Relaxed structures: HfIrAl5

In HfIrAl5, one Hf atom in 4 was replaced by Ti, Nb or Ta. All runs used one cell of 28 atoms, in which the atoms and the lattice relaxed.

HfIrAl5 (P4/mmm), relaxed in r2SCAN (our DFT code):
{"group": "P4/mmm", "cell": {"a": 4.185, "c": 6.713}, "sites": [["Al", "1c", 0.5, 0.5, 0], ["Al", "4i", 0, 0.5, 0.2963], ["Hf", "1a", 0, 0, 0], ["Ir", "1b", 0, 0, 0.5]]}

HfIrAl5 (P4/mmm), relaxed in PBEsol (our DFT code):
{"group": "P4/mmm", "cell": {"a": 4.175, "c": 6.703}, "sites": [["Al", "1c", 0.5, 0.5, 0], ["Al", "4i", 0, 0.5, 0.2956], ["Hf", "1a", 0, 0, 0], ["Ir", "1b", 0, 0, 0.5]]}

HfIrAl5 (P4/mmm), relaxed in SG4 (VASP):
{"group": "P4/mmm", "cell": {"a": 4.177, "c": 6.703}, "sites": [["Al", "1c", 0.5, 0.5, 0], ["Al", "4i", 0, 0.5, 0.296], ["Hf", "1a", 0, 0, 0], ["Ir", "1b", 0, 0, 0.5]]}

HfIrAl5 (P4/mmm), relaxed in r2SCAN+SOC (our DFT code):
{"group": "P4/mmm", "cell": {"a": 4.184, "c": 6.708}, "sites": [["Al", "1c", 0.5, 0.5, 0], ["Al", "4i", 0, 0.5, 0.2964], ["Hf", "1a", 0, 0, 0], ["Ir", "1b", 0, 0, 0.5]]}

HfIrAl5 (P4/mmm), relaxed in HSE06 (our DFT code):
{"group": "P4/mmm", "cell": {"a": 4.187, "c": 6.719}, "sites": [["Al", "1c", 0.5, 0.5, 0], ["Al", "4i", 0, 0.5, 0.2977], ["Hf", "1a", 0, 0, 0], ["Ir", "1b", 0, 0, 0.5]]}

HfIrAl5 (P4/mmm), relaxed in HISS (our DFT code):
{"group": "P4/mmm", "cell": {"a": 4.177, "c": 6.696}, "sites": [["Al", "1c", 0.5, 0.5, 0], ["Al", "4i", 0, 0.5, 0.2981], ["Hf", "1a", 0, 0, 0], ["Ir", "1b", 0, 0, 0.5]]}

Ti substituting for Hf in HfIrAl5 (P4/mmm), 1 in 4, relaxed in r2SCAN (our DFT code):
{"group": "I4/mmm", "cell": {"a": 8.349, "c": 13.368}, "sites": [["Al", "8h", 0.2485, 0.2485, 0], ["Al", "16n", 0, 0.2481, 0.1465], ["Al", "16n", 0, 0.2504, 0.3517], ["Hf", "2b", 0, 0, 0.5], ["Hf", "4c", 0, 0.5, 0], ["Ir", "4d", 0, 0.5, 0.25], ["Ir", "4e", 0, 0, 0.25], ["Ti", "2a", 0, 0, 0]]}

Ti substituting for Hf in HfIrAl5 (P4/mmm), 1 in 4, relaxed in PBEsol (our DFT code):
{"group": "I4/mmm", "cell": {"a": 8.332, "c": 13.347}, "sites": [["Al", "8h", 0.2486, 0.2486, 0], ["Al", "16n", 0, 0.2482, 0.1461], ["Al", "16n", 0, 0.2504, 0.3521], ["Hf", "2b", 0, 0, 0.5], ["Hf", "4c", 0, 0.5, 0], ["Ir", "4d", 0, 0.5, 0.25], ["Ir", "4e", 0, 0, 0.2499], ["Ti", "2a", 0, 0, 0]]}

Ti substituting for Hf in HfIrAl5 (P4/mmm), 1 in 4, relaxed in SG4 (VASP):
{"group": "I4/mmm", "cell": {"a": 8.335, "c": 13.346}, "sites": [["Al", "8h", 0.2486, 0.2486, 0], ["Al", "16n", 0, 0.2482, 0.1463], ["Al", "16n", 0, 0.2504, 0.3519], ["Hf", "2b", 0, 0, 0.5], ["Hf", "4c", 0, 0.5, 0], ["Ir", "4d", 0, 0.5, 0.25], ["Ir", "4e", 0, 0, 0.25], ["Ti", "2a", 0, 0, 0]]}

Ti substituting for Hf in HfIrAl5 (P4/mmm), 1 in 4, relaxed in r2SCAN+SOC (our DFT code):
{"group": "I4/mmm", "cell": {"a": 8.348, "c": 13.359}, "sites": [["Al", "8h", 0.2485, 0.2485, 0], ["Al", "16n", 0, 0.248, 0.1466], ["Al", "16n", 0, 0.2505, 0.3517], ["Hf", "2b", 0, 0, 0.5], ["Hf", "4c", 0, 0.5, 0], ["Ir", "4d", 0, 0.5, 0.25], ["Ir", "4e", 0, 0, 0.2501], ["Ti", "2a", 0, 0, 0]]}

Ti substituting for Hf in HfIrAl5 (P4/mmm), 1 in 4, relaxed in HSE06 (our DFT code):
{"group": "I4/mmm", "cell": {"a": 8.349, "c": 13.381}, "sites": [["Al", "8h", 0.2484, 0.2484, 0], ["Al", "16n", 0, 0.2477, 0.1471], ["Al", "16n", 0, 0.2505, 0.351], ["Hf", "2b", 0, 0, 0.5], ["Hf", "4c", 0, 0.5, 0], ["Ir", "4d", 0, 0.5, 0.25], ["Ir", "4e", 0, 0, 0.2503], ["Ti", "2a", 0, 0, 0]]}

Ti substituting for Hf in HfIrAl5 (P4/mmm), 1 in 4, relaxed in HISS (our DFT code):
{"group": "I4/mmm", "cell": {"a": 8.328, "c": 13.335}, "sites": [["Al", "8h", 0.2485, 0.2485, 0], ["Al", "16n", 0, 0.2475, 0.1472], ["Al", "16n", 0, 0.2506, 0.3508], ["Hf", "2b", 0, 0, 0.5], ["Hf", "4c", 0, 0.5, 0], ["Ir", "4d", 0, 0.5, 0.25], ["Ir", "4e", 0, 0, 0.2506], ["Ti", "2a", 0, 0, 0]]}

Nb substituting for Hf in HfIrAl5 (P4/mmm), 1 in 4, relaxed in r2SCAN (our DFT code):
{"group": "I4/mmm", "cell": {"a": 8.348, "c": 13.38}, "sites": [["Al", "8h", 0.2495, 0.2495, 0], ["Al", "16n", 0, 0.2485, 0.1469], ["Al", "16n", 0, 0.2502, 0.3521], ["Hf", "2b", 0, 0, 0.5], ["Hf", "4c", 0, 0.5, 0], ["Ir", "4d", 0, 0.5, 0.25], ["Ir", "4e", 0, 0, 0.2496], ["Nb", "2a", 0, 0, 0]]}

Nb substituting for Hf in HfIrAl5 (P4/mmm), 1 in 4, relaxed in PBEsol (our DFT code):
{"group": "I4/mmm", "cell": {"a": 8.335, "c": 13.347}, "sites": [["Al", "8h", 0.2495, 0.2495, 0], ["Al", "16n", 0, 0.2487, 0.1464], ["Al", "16n", 0, 0.2501, 0.3523], ["Hf", "2b", 0, 0, 0.5], ["Hf", "4c", 0, 0.5, 0], ["Ir", "4d", 0, 0.5, 0.25], ["Ir", "4e", 0, 0, 0.2493], ["Nb", "2a", 0, 0, 0]]}

Nb substituting for Hf in HfIrAl5 (P4/mmm), 1 in 4, relaxed in SG4 (VASP):
{"group": "I4/mmm", "cell": {"a": 8.336, "c": 13.346}, "sites": [["Al", "8h", 0.2494, 0.2494, 0], ["Al", "16n", 0, 0.2486, 0.1466], ["Al", "16n", 0, 0.2501, 0.3522], ["Hf", "2b", 0, 0, 0.5], ["Hf", "4c", 0, 0.5, 0], ["Ir", "4d", 0, 0.5, 0.25], ["Ir", "4e", 0, 0, 0.2494], ["Nb", "2a", 0, 0, 0]]}

Nb substituting for Hf in HfIrAl5 (P4/mmm), 1 in 4, relaxed in r2SCAN+SOC (our DFT code):
{"group": "I4/mmm", "cell": {"a": 8.347, "c": 13.37}, "sites": [["Al", "8h", 0.2495, 0.2495, 0], ["Al", "16n", 0, 0.2485, 0.1471], ["Al", "16n", 0, 0.2503, 0.352], ["Hf", "2b", 0, 0, 0.5], ["Hf", "4c", 0, 0.5, 0], ["Ir", "4d", 0, 0.5, 0.25], ["Ir", "4e", 0, 0, 0.2498], ["Nb", "2a", 0, 0, 0]]}

Nb substituting for Hf in HfIrAl5 (P4/mmm), 1 in 4, relaxed in HSE06 (our DFT code):
{"group": "I4/mmm", "cell": {"a": 8.348, "c": 13.387}, "sites": [["Al", "8h", 0.2494, 0.2494, 0], ["Al", "16n", 0, 0.2484, 0.1475], ["Al", "16n", 0, 0.2502, 0.3513], ["Hf", "2b", 0, 0, 0.5], ["Hf", "4c", 0, 0.5, 0], ["Ir", "4d", 0, 0.5, 0.25], ["Ir", "4e", 0, 0, 0.2495], ["Nb", "2a", 0, 0, 0]]}

Nb substituting for Hf in HfIrAl5 (P4/mmm), 1 in 4, relaxed in HISS (our DFT code):
{"group": "I4/mmm", "cell": {"a": 8.329, "c": 13.341}, "sites": [["Al", "8h", 0.2494, 0.2494, 0], ["Al", "16n", 0, 0.2482, 0.1478], ["Al", "16n", 0, 0.2503, 0.3511], ["Hf", "2b", 0, 0, 0.5], ["Hf", "4c", 0, 0.5, 0], ["Ir", "4d", 0, 0.5, 0.25], ["Ir", "4e", 0, 0, 0.2497], ["Nb", "2a", 0, 0, 0]]}

Ta substituting for Hf in HfIrAl5 (P4/mmm), 1 in 4, relaxed in r2SCAN (our DFT code):
{"group": "I4/mmm", "cell": {"a": 8.345, "c": 13.376}, "sites": [["Al", "8h", 0.2487, 0.2487, 0], ["Al", "16n", 0, 0.2484, 0.1469], ["Al", "16n", 0, 0.2503, 0.3522], ["Hf", "2b", 0, 0, 0.5], ["Hf", "4c", 0, 0.5, 0], ["Ir", "4d", 0, 0.5, 0.25], ["Ir", "4e", 0, 0, 0.25], ["Ta", "2a", 0, 0, 0]]}

Ta substituting for Hf in HfIrAl5 (P4/mmm), 1 in 4, relaxed in PBEsol (our DFT code):
{"group": "I4/mmm", "cell": {"a": 8.333, "c": 13.344}, "sites": [["Al", "8h", 0.2488, 0.2488, 0], ["Al", "16n", 0, 0.2485, 0.1465], ["Al", "16n", 0, 0.2502, 0.3525], ["Hf", "2b", 0, 0, 0.5], ["Hf", "4c", 0, 0.5, 0], ["Ir", "4d", 0, 0.5, 0.25], ["Ir", "4e", 0, 0, 0.2498], ["Ta", "2a", 0, 0, 0]]}

Ta substituting for Hf in HfIrAl5 (P4/mmm), 1 in 4, relaxed in SG4 (VASP):
{"group": "I4/mmm", "cell": {"a": 8.335, "c": 13.345}, "sites": [["Al", "8h", 0.2487, 0.2487, 0], ["Al", "16n", 0, 0.2485, 0.1467], ["Al", "16n", 0, 0.2502, 0.3524], ["Hf", "2b", 0, 0, 0.5], ["Hf", "4c", 0, 0.5, 0], ["Ir", "4d", 0, 0.5, 0.25], ["Ir", "4e", 0, 0, 0.2499], ["Ta", "2a", 0, 0, 0]]}

Ta substituting for Hf in HfIrAl5 (P4/mmm), 1 in 4, relaxed in r2SCAN+SOC (our DFT code):
{"group": "I4/mmm", "cell": {"a": 8.344, "c": 13.365}, "sites": [["Al", "8h", 0.2488, 0.2488, 0], ["Al", "16n", 0, 0.2484, 0.147], ["Al", "16n", 0, 0.2503, 0.3521], ["Hf", "2b", 0, 0, 0.5], ["Hf", "4c", 0, 0.5, 0], ["Ir", "4d", 0, 0.5, 0.25], ["Ir", "4e", 0, 0, 0.25], ["Ta", "2a", 0, 0, 0]]}

Ta substituting for Hf in HfIrAl5 (P4/mmm), 1 in 4, relaxed in HSE06 (our DFT code):
{"group": "I4/mmm", "cell": {"a": 8.347, "c": 13.385}, "sites": [["Al", "8h", 0.2487, 0.2487, 0], ["Al", "16n", 0, 0.2483, 0.1475], ["Al", "16n", 0, 0.2503, 0.3515], ["Hf", "2b", 0, 0, 0.5], ["Hf", "4c", 0, 0.5, 0], ["Ir", "4d", 0, 0.5, 0.25], ["Ir", "4e", 0, 0, 0.2498], ["Ta", "2a", 0, 0, 0]]}

Ta substituting for Hf in HfIrAl5 (P4/mmm), 1 in 4, relaxed in HISS (our DFT code):
{"group": "I4/mmm", "cell": {"a": 8.327, "c": 13.337}, "sites": [["Al", "8h", 0.2488, 0.2488, 0], ["Al", "16n", 0, 0.2483, 0.1478], ["Al", "16n", 0, 0.2503, 0.3513], ["Hf", "2b", 0, 0, 0.5], ["Hf", "4c", 0, 0.5, 0], ["Ir", "4d", 0, 0.5, 0.25], ["Ir", "4e", 0, 0, 0.2499], ["Ta", "2a", 0, 0, 0]]}
